Relaxed structures: Cd4HgSeTe4

In Cd4HgSeTe4, one Cd atom in 12 (site 4 of 4) was replaced by Cu, Zn or Ga. All runs used one cell of 30 atoms, in which the atoms and the lattice relaxed.

Cd4HgSeTe4 (P1), relaxed in r2SCAN (our DFT code):
30
Lattice="-1.7585 -4.5828 6.218 1.7575 -9.163 -6.2164 10.1429 2.291 6.2266" pbc="T T T"
Te 3.594 -9.163 -4.029
Cd 3.219 -6.872 -2.413
Te 0.511 -11.455 -1.536
Te 0.511 -6.873 -1.537
Cd 7.344 -6.873 -1.244
Se 4.848 -6.872 -0.295
Hg 11.86 -6.871 0.052
Te 9.18 -6.873 0.933
Cd 4.453 -9.163 1.088
Cd 4.453 -4.581 1.088
Te 1.836 -9.164 2.188
Te 1.836 -4.582 2.187
Cd 8.82 -9.164 2.551
Cd 8.82 -4.582 2.55
Te 6.11 -9.165 3.397
Te 6.111 -4.583 3.396
Te 6.111 -0.001 3.396
Cd 1.461 -6.873 3.805
Cd 1.461 -2.291 3.804
Te -1.247 -6.873 4.681
Cd 5.586 -6.874 4.973
Cd 5.586 -2.292 4.973
Se 3.09 -6.873 5.922
Se 3.09 -2.291 5.922
Hg 10.102 -6.872 6.269
Hg 10.102 -2.29 6.268
Te 7.421 -6.874 7.15
Te 7.422 -2.292 7.149
Cd 2.695 -4.582 7.305
Cd 7.062 -4.583 8.767

Cd4HgSeTe4 (P1), relaxed in PBEsol (our DFT code):
30
Lattice="-1.7413 -4.5374 6.1587 1.7396 -9.0708 -6.1562 10.0404 2.2682 6.1662" pbc="T T T"
Te 3.555 -9.071 -3.991
Cd 3.187 -6.802 -2.39
Te 0.505 -11.34 -1.524
Te 0.505 -6.804 -1.524
Cd 7.271 -6.803 -1.231
Se 4.798 -6.804 -0.289
Hg 11.744 -6.802 0.047
Te 9.088 -6.804 0.923
Cd 4.407 -9.071 1.083
Cd 4.407 -4.535 1.082
Te 1.814 -9.072 2.167
Te 1.814 -4.536 2.166
Cd 8.728 -9.072 2.523
Cd 8.729 -4.536 2.522
Te 6.049 -9.073 3.367
Te 6.049 -4.536 3.366
Te 6.05 0 3.365
Cd 1.446 -6.803 3.768
Cd 1.447 -2.267 3.768
Te -1.236 -6.805 4.634
Cd 5.53 -6.804 4.927
Cd 5.531 -2.268 4.926
Se 3.057 -6.805 5.869
Se 3.057 -2.269 5.868
Hg 10.003 -6.804 6.205
Hg 10.003 -2.268 6.204
Te 7.347 -6.805 7.081
Te 7.348 -2.269 7.08
Cd 2.666 -4.537 7.24
Cd 6.988 -4.537 8.68

Cd4HgSeTe4 (P1), relaxed in r2SCAN+D4+SOC (our DFT code):
30
Lattice="-1.7493 -4.5602 6.1867 1.7484 -9.1177 -6.185 10.0919 2.2795 6.1958" pbc="T T T"
Te 3.571 -9.118 -4.013
Cd 3.201 -6.838 -2.401
Te 0.507 -11.398 -1.519
Te 0.507 -6.839 -1.519
Cd 7.309 -6.838 -1.238
Se 4.823 -6.838 -0.294
Hg 11.8 -6.838 0.052
Te 9.139 -6.839 0.928
Cd 4.428 -9.118 1.079
Cd 4.428 -4.559 1.079
Te 1.822 -9.119 2.173
Te 1.822 -4.559 2.173
Cd 8.779 -9.118 2.541
Cd 8.779 -4.559 2.541
Te 6.08 -9.119 3.377
Te 6.08 -4.56 3.377
Te 6.08 -0.001 3.376
Cd 1.452 -6.839 3.785
Cd 1.452 -2.279 3.784
Te -1.242 -6.84 4.667
Cd 5.56 -6.839 4.948
Cd 5.56 -2.28 4.948
Se 3.074 -6.839 5.893
Se 3.075 -2.28 5.892
Hg 10.051 -6.839 6.238
Hg 10.051 -2.28 6.238
Te 7.39 -6.84 7.114
Te 7.39 -2.281 7.113
Cd 2.679 -4.56 7.265
Cd 7.03 -4.56 8.727

Cd4HgSeTe4 (P1), relaxed in HISS (our DFT code):
30
Lattice="-1.7485 -4.5561 6.1878 1.7505 -9.1208 -6.1935 10.0795 2.2806 6.197" pbc="T T T"
Te 3.568 -9.119 -4.02
Cd 3.192 -6.841 -2.407
Te 0.502 -11.397 -1.524
Te 0.501 -6.838 -1.522
Te 0.501 -2.279 -1.52
Cd 7.308 -6.842 -1.243
Se 4.82 -6.838 -0.303
Hg 11.796 -6.841 0.044
Te 9.138 -6.838 0.922
Cd 4.425 -9.118 1.077
Cd 4.424 -4.559 1.079
Te 1.819 -9.117 2.17
Te 1.818 -4.558 2.172
Cd 8.77 -9.118 2.529
Cd 8.769 -4.559 2.531
Te 6.076 -9.118 3.374
Te 6.075 -4.559 3.376
Te 6.074 0 3.378
Cd 1.443 -6.838 3.783
Cd 1.442 -2.279 3.784
Cd 5.559 -6.84 4.947
Cd 5.558 -2.281 4.949
Se 3.071 -6.835 5.886
Se 3.071 -2.276 5.888
Hg 10.047 -6.838 6.234
Hg 10.047 -2.279 6.236
Te 7.389 -6.835 7.112
Te 7.388 -2.276 7.114
Cd 2.675 -4.556 7.269
Cd 7.02 -4.557 8.721

Cd4HgSeTe4 (P1), relaxed in HSE06 (VASP):
30
Lattice="-1.7638 -4.5882 6.2386 1.7623 -9.1666 -6.2317 10.1383 2.2905 6.2349" pbc="T T T"
Te 3.59 -9.167 -4.042
Cd 3.212 -6.874 -2.42
Te 0.503 -11.463 -1.53
Te 0.503 -6.878 -1.532
Cd 7.352 -6.876 -1.249
Se 4.848 -6.877 -0.301
Hg 11.868 -6.877 0.042
Te 9.191 -6.877 0.93
Cd 4.448 -9.17 1.097
Cd 4.448 -4.585 1.095
Te 1.827 -9.17 2.195
Te 1.827 -4.585 2.192
Cd 8.818 -9.169 2.549
Cd 8.818 -4.584 2.547
Te 6.11 -9.172 3.405
Te 6.11 -4.587 3.403
Te 6.111 -0.002 3.401
Cd 1.448 -6.878 3.816
Cd 1.449 -2.293 3.814
Te -1.26 -6.881 4.704
Cd 5.589 -6.88 4.987
Cd 5.589 -2.295 4.985
Se 3.085 -6.88 5.936
Se 3.086 -2.295 5.933
Hg 10.104 -6.88 6.278
Hg 10.105 -2.295 6.276
Te 7.427 -6.88 7.166
Te 7.428 -2.295 7.164
Cd 2.685 -4.588 7.331
Cd 7.055 -4.588 8.783

Cu substituting for Cd (site 4 of 4) in Cd4HgSeTe4 (P1), 1 in 12, relaxed in r2SCAN (our DFT code):
30
Lattice="-1.7513 -4.5296 6.1568 1.7472 -9.0895 -6.1803 10.0756 2.2835 6.1722" pbc="T T T"
Te 3.534 -9.075 -4.047
Cd 3.216 -6.812 -2.389
Te 0.509 -6.785 -1.514
Cd 7.376 -6.778 -1.225
Se 4.866 -6.804 -0.301
Hg 11.681 -6.744 0.009
Te 9.091 -6.969 1.04
Cd 4.5 -9.081 1.121
Cd 4.435 -4.533 1.077
Te 1.849 -9.085 2.123
Te 1.812 -4.524 2.146
Cu 8.742 -9.069 2.494
Cd 8.779 -4.572 2.501
Te 6.291 -9.087 3.31
Te 6.086 -4.514 3.382
Te 6.073 0.011 3.364
Cd 1.433 -6.812 3.745
Cd 1.356 -2.257 3.772
Te 10.417 -9.089 4.435
Te -1.254 -6.793 4.642
Cd 5.592 -6.854 4.88
Cd 5.558 -2.248 4.984
Se 3.094 -6.809 5.83
Se 3.033 -2.252 5.85
Hg 10.073 -6.873 6.123
Hg 9.917 -2.247 6.254
Te 7.406 -6.798 7.069
Cd 2.664 -4.54 7.222
Te 7.31 -2.081 7.209
Cd 7.021 -4.49 8.66

Cu substituting for Cd (site 4 of 4) in Cd4HgSeTe4 (P1), 1 in 12, relaxed in PBEsol (our DFT code):
30
Lattice="-1.7359 -4.4868 6.0986 1.7249 -8.9926 -6.1157 9.9745 2.2624 6.1107" pbc="T T T"
Te 3.492 -8.98 -4.002
Cd 3.177 -6.74 -2.361
Te 0.496 -6.716 -1.502
Cd 7.298 -6.7 -1.207
Se 4.811 -6.734 -0.291
Hg 11.568 -6.666 0.012
Te 8.996 -6.902 1.032
Cd 4.449 -8.986 1.122
Cd 4.388 -4.484 1.072
Te 1.821 -8.994 2.106
Te 1.788 -4.476 2.127
Cu 8.649 -8.973 2.473
Cd 8.686 -4.525 2.467
Te 6.231 -8.996 3.281
Te 6.012 0.012 3.335
Te 6.025 -4.467 3.352
Cd 1.413 -6.742 3.71
Cd 1.336 -2.233 3.74
Te 10.303 -8.994 4.392
Te -1.247 -6.725 4.596
Cd 5.532 -6.785 4.832
Cd 5.503 -2.225 4.941
Se 3.058 -6.74 5.777
Se 3.001 -2.23 5.796
Hg 9.968 -6.795 6.067
Hg 9.824 -2.219 6.188
Te 7.326 -6.728 6.999
Te 7.237 -2.055 7.142
Cd 2.636 -4.494 7.159
Cd 6.944 -4.442 8.571

Cu substituting for Cd (site 4 of 4) in Cd4HgSeTe4 (P1), 1 in 12, relaxed in HSE06 (VASP):
30
Lattice="-1.7606 -4.5411 6.1945 1.7619 -9.0664 -6.1826 10.0797 2.2616 6.1754" pbc="T T T"
Te 3.547 -9.067 -4.041
Cd 3.213 -6.802 -2.386
Te 0.501 -6.788 -1.506
Cd 7.386 -6.761 -1.22
Se 4.868 -6.802 -0.295
Hg 11.716 -6.741 0.019
Te 9.123 -6.965 1.027
Cd 4.499 -9.075 1.149
Cd 4.436 -4.531 1.09
Te 1.839 -9.09 2.148
Te 1.809 -4.532 2.16
Cu 8.756 -9.068 2.523
Cd 8.781 -4.579 2.5
Te 6.285 -9.094 3.338
Te 6.094 -4.525 3.396
Te 6.08 0.001 3.369
Cd 1.426 -6.815 3.774
Cd 1.351 -2.268 3.796
Te 10.439 -9.102 4.483
Te -1.264 -6.801 4.677
Cd 5.592 -6.861 4.907
Cd 5.57 -2.254 5.002
Se 3.09 -6.82 5.864
Se 3.04 -2.269 5.871
Hg 10.072 -6.88 6.163
Hg 9.943 -2.261 6.261
Te 7.412 -6.814 7.099
Te 7.339 -2.111 7.218
Cd 2.657 -4.548 7.267
Cd 7.014 -4.501 8.694

Zn substituting for Cd (site 4 of 4) in Cd4HgSeTe4 (P1), 1 in 12, relaxed in r2SCAN (our DFT code):
30
Lattice="-1.7535 -4.5616 6.1901 1.7543 -9.1227 -6.1894 10.0902 2.2798 6.1915" pbc="T T T"
Te 3.556 -9.11 -4.034
Cd 3.218 -6.833 -2.392
Te 0.514 -6.816 -1.506
Cd 7.363 -6.839 -1.231
Se 4.863 -6.831 -0.293
Hg 11.751 -6.836 0.028
Te 9.111 -6.957 1.019
Cd 4.489 -9.12 1.1
Cd 4.444 -4.553 1.09
Te 1.855 -9.136 2.148
Te 1.828 -4.559 2.177
Zn 8.764 -9.126 2.52
Cd 8.786 -4.588 2.542
Te 6.229 -9.139 3.355
Te 6.088 -4.544 3.406
Te 6.07 -0.002 3.365
Cd 1.456 -6.859 3.769
Cd 1.382 -2.271 3.768
Te 10.478 -9.147 4.547
Te -1.242 -6.845 4.658
Cd 5.601 -6.867 4.933
Cd 5.542 -2.259 4.979
Se 3.099 -6.856 5.871
Se 3.031 -2.277 5.875
Hg 10.065 -6.873 6.185
Hg 9.998 -2.257 6.268
Te 7.402 -6.85 7.126
Cd 2.665 -4.573 7.248
Te 7.34 -2.166 7.196
Cd 7.021 -4.54 8.714

Zn substituting for Cd (site 4 of 4) in Cd4HgSeTe4 (P1), 1 in 12, relaxed in PBEsol (our DFT code):
30
Lattice="-1.7361 -4.5176 6.1321 1.7359 -9.0329 -6.1305 9.9918 2.2579 6.134" pbc="T T T"
Te 3.52 -9.02 -3.994
Cd 3.185 -6.765 -2.369
Te 0.507 -6.751 -1.496
Cd 7.29 -6.771 -1.217
Se 4.812 -6.765 -0.287
Hg 11.642 -6.768 0.028
Te 9.023 -6.886 1.007
Cd 4.443 -9.031 1.096
Cd 4.4 -4.508 1.084
Te 1.832 -9.047 2.129
Te 1.806 -4.515 2.156
Zn 8.679 -9.036 2.497
Cd 8.696 -4.542 2.514
Te 6.166 -9.05 3.326
Te 6.012 -0.002 3.337
Te 6.028 -4.5 3.375
Cd 1.44 -6.791 3.734
Cd 1.37 -2.249 3.733
Te 10.379 -9.056 4.509
Te -1.231 -6.778 4.611
Cd 5.546 -6.8 4.887
Cd 5.49 -2.238 4.935
Se 3.067 -6.789 5.818
Se 3.001 -2.256 5.823
Hg 9.968 -6.804 6.13
Hg 9.907 -2.237 6.203
Te 7.328 -6.783 7.059
Te 7.271 -2.147 7.126
Cd 2.64 -4.528 7.186
Cd 6.951 -4.495 8.63

Zn substituting for Cd (site 4 of 4) in Cd4HgSeTe4 (P1), 1 in 12, relaxed in HISS (our DFT code):
30
Lattice="-1.7431 -4.5359 6.1607 1.7464 -9.0822 -6.1675 10.0314 2.2703 6.1648" pbc="T T T"
Te 3.534 -9.069 -4.021
Cd 3.187 -6.804 -2.387
Te 0.5 -6.788 -1.497
Cd 7.325 -6.809 -1.228
Se 4.832 -6.8 -0.303
Hg 11.7 -6.807 0.025
Te 9.076 -6.915 1.002
Cd 4.458 -9.078 1.087
Cd 4.415 -4.534 1.08
Te 1.837 -9.089 2.135
Te 1.81 -4.535 2.163
Zn 8.72 -9.082 2.503
Cd 8.733 -4.565 2.522
Te 6.187 -9.092 3.333
Te 6.051 -4.523 3.384
Te 6.036 0 3.351
Cd 1.436 -6.822 3.751
Cd 1.371 -2.26 3.753
Te 10.419 -9.097 4.542
Te -1.245 -6.807 4.642
Cd 5.573 -6.833 4.909
Cd 5.522 -2.25 4.956
Se 3.08 -6.819 5.838
Se 3.02 -2.264 5.844
Hg 10.013 -6.837 6.163
Hg 9.957 -2.249 6.232
Te 7.369 -6.812 7.089
Cd 2.65 -4.547 7.216
Te 7.318 -2.158 7.156
Cd 6.98 -4.515 8.669

Zn substituting for Cd (site 4 of 4) in Cd4HgSeTe4 (P1), 1 in 12, relaxed in HSE06 (VASP):
30
Lattice="-1.758 -4.5678 6.2105 1.7577 -9.127 -6.2043 10.0889 2.2799 6.202" pbc="T T T"
Te 3.555 -9.116 -4.043
Cd 3.208 -6.838 -2.401
Te 0.503 -6.827 -1.505
Cd 7.368 -6.844 -1.233
Se 4.859 -6.837 -0.299
Hg 11.768 -6.842 0.023
Te 9.126 -6.954 1.011
Cd 4.48 -9.128 1.108
Cd 4.438 -4.557 1.095
Te 1.843 -9.142 2.159
Te 1.818 -4.563 2.182
Zn 8.767 -9.132 2.524
Cd 8.781 -4.589 2.54
Te 6.221 -9.147 3.364
Te 6.085 -4.551 3.41
Te 6.073 -0.003 3.373
Cd 1.443 -6.862 3.783
Cd 1.377 -2.275 3.78
Te 10.478 -9.152 4.574
Te -1.256 -6.852 4.678
Cd 5.603 -6.873 4.948
Cd 5.551 -2.264 4.991
Se 3.094 -6.863 5.887
Se 3.034 -2.282 5.889
Hg 10.066 -6.877 6.206
Hg 10.013 -2.264 6.271
Te 7.406 -6.856 7.144
Te 7.356 -2.175 7.205
Cd 2.66 -4.578 7.277
Cd 7.016 -4.544 8.73

Ga substituting for Cd (site 4 of 4) in Cd4HgSeTe4 (P1), 1 in 12, relaxed in r2SCAN (our DFT code):
30
Lattice="-1.7637 -4.5844 6.2388 1.7521 -9.1141 -6.2018 10.1579 2.2749 6.2308" pbc="T T T"
Hg 1.747 -9.102 -6.159
Te 3.597 -9.119 -4.006
Cd 3.211 -6.835 -2.38
Te 0.496 -6.85 -1.525
Cd 7.346 -6.848 -1.218
Se 4.854 -6.841 -0.273
Te 9.195 -6.911 0.968
Cd 4.467 -9.131 1.104
Cd 4.458 -4.553 1.114
Te 1.854 -9.158 2.208
Te 1.839 -4.572 2.213
Ga 8.79 -9.103 2.551
Cd 8.818 -4.581 2.572
Te 6.179 -9.153 3.403
Te 6.118 -4.569 3.429
Te 6.123 -0.011 3.397
Cd 1.459 -6.87 3.823
Cd 1.422 -2.282 3.825
Te 10.563 -9.139 4.624
Te -1.253 -6.869 4.692
Cd 5.6 -6.86 5.004
Cd 5.582 -2.277 5.008
Se 3.097 -6.874 5.936
Se 3.081 -2.307 5.931
Hg 10.118 -6.86 6.312
Hg 10.136 -2.28 6.297
Te 7.422 -6.872 7.184
Te 7.427 -2.21 7.211
Cd 2.697 -4.591 7.326
Cd 7.065 -4.562 8.794

Ga substituting for Cd (site 4 of 4) in Cd4HgSeTe4 (P1), 1 in 12, relaxed in PBEsol (our DFT code):
30
Lattice="-1.7452 -4.5359 6.174 1.7337 -9.0233 -6.1416 10.0652 2.2536 6.1721" pbc="T T T"
Te 3.553 -9.023 -3.973
Cd 3.18 -6.763 -2.358
Te 0.493 -6.776 -1.51
Cd 7.281 -6.782 -1.205
Se 4.81 -6.771 -0.272
Hg 11.787 -6.774 0.068
Hg -0.022 -4.507 0.071
Te 9.109 -6.832 0.959
Cd 4.427 -9.036 1.095
Cd 4.419 -4.506 1.103
Te 1.836 -9.061 2.181
Te 1.825 -4.523 2.189
Ga 8.713 -9.015 2.531
Cd 8.736 -4.532 2.555
Te 6.118 -9.057 3.371
Te 6.062 -4.519 3.394
Te 6.066 -0.01 3.361
Cd 1.45 -6.798 3.783
Cd 1.413 -2.255 3.783
Te 10.476 -9.048 4.593
Te -1.239 -6.803 4.636
Cd 5.553 -6.786 4.956
Cd 5.53 -2.251 4.957
Se 3.07 -6.8 5.876
Se 3.052 -2.28 5.871
Hg 10.025 -6.786 6.246
Te 7.357 -6.803 7.113
Te 7.36 -2.195 7.132
Cd 2.668 -4.541 7.254
Cd 6.998 -4.517 8.703

Ga substituting for Cd (site 4 of 4) in Cd4HgSeTe4 (P1), 1 in 12, relaxed in r2SCAN+D4+SOC (our DFT code):
30
Lattice="-1.7546 -4.5616 6.208 1.7423 -9.0694 -6.172 10.1069 2.2646 6.2012" pbc="T T T"
Hg 1.734 -9.063 -6.124
Te 3.573 -9.073 -3.99
Cd 3.189 -6.8 -2.367
Te 0.491 -6.814 -1.504
Cd 7.309 -6.812 -1.214
Se 4.828 -6.807 -0.271
Te 9.153 -6.871 0.961
Cd 4.443 -9.086 1.097
Cd 4.433 -4.529 1.104
Te 1.838 -9.113 2.192
Te 1.825 -4.549 2.199
Ga 8.754 -9.058 2.538
Cd 8.779 -4.554 2.564
Te 6.149 -9.107 3.382
Te 6.087 -4.547 3.409
Te 6.091 -0.01 3.377
Cd 1.449 -6.836 3.803
Cd 1.41 -2.27 3.808
Te 10.511 -9.096 4.615
Te -1.248 -6.834 4.678
Cd 5.575 -6.828 4.979
Cd 5.555 -2.266 4.98
Se 3.081 -6.84 5.905
Se 3.065 -2.295 5.902
Hg 10.067 -6.828 6.278
Hg 10.083 -2.264 6.272
Te 7.392 -6.836 7.148
Te 7.395 -2.202 7.171
Cd 2.681 -4.568 7.285
Cd 7.032 -4.539 8.753

Ga substituting for Cd (site 4 of 4) in Cd4HgSeTe4 (P1), 1 in 12, relaxed in HSE06 (VASP):
30
Lattice="-1.7624 -4.5869 6.2533 1.7546 -9.1386 -6.2296 10.1451 2.2826 6.2486" pbc="T T T"
Hg 1.743 -9.149 -6.191
Te 3.581 -9.132 -4.033
Cd 3.208 -6.849 -2.395
Te 0.493 -6.86 -1.523
Cd 7.357 -6.872 -1.229
Se 4.859 -6.85 -0.285
Hg -0.011 -4.563 0.059
Te 9.182 -6.938 0.989
Cd 4.47 -9.147 1.098
Cd 4.454 -4.56 1.113
Te 1.854 -9.168 2.206
Te 1.828 -4.576 2.213
Ga 8.795 -9.14 2.546
Cd 8.811 -4.583 2.58
Te 6.202 -9.167 3.401
Te 6.111 -4.572 3.436
Te 6.111 -0.007 3.403
Cd 1.455 -6.879 3.826
Cd 1.408 -2.281 3.82
Te 10.532 -9.159 4.635
Te -1.261 -6.879 4.7
Cd 5.61 -6.868 5.013
Cd 5.569 -2.277 5.014
Se 3.098 -6.88 5.942
Se 3.064 -2.301 5.939
Hg 10.121 -6.869 6.318
Te 7.428 -6.881 7.198
Te 7.42 -2.205 7.228
Cd 2.686 -4.595 7.34
Cd 7.052 -4.571 8.806
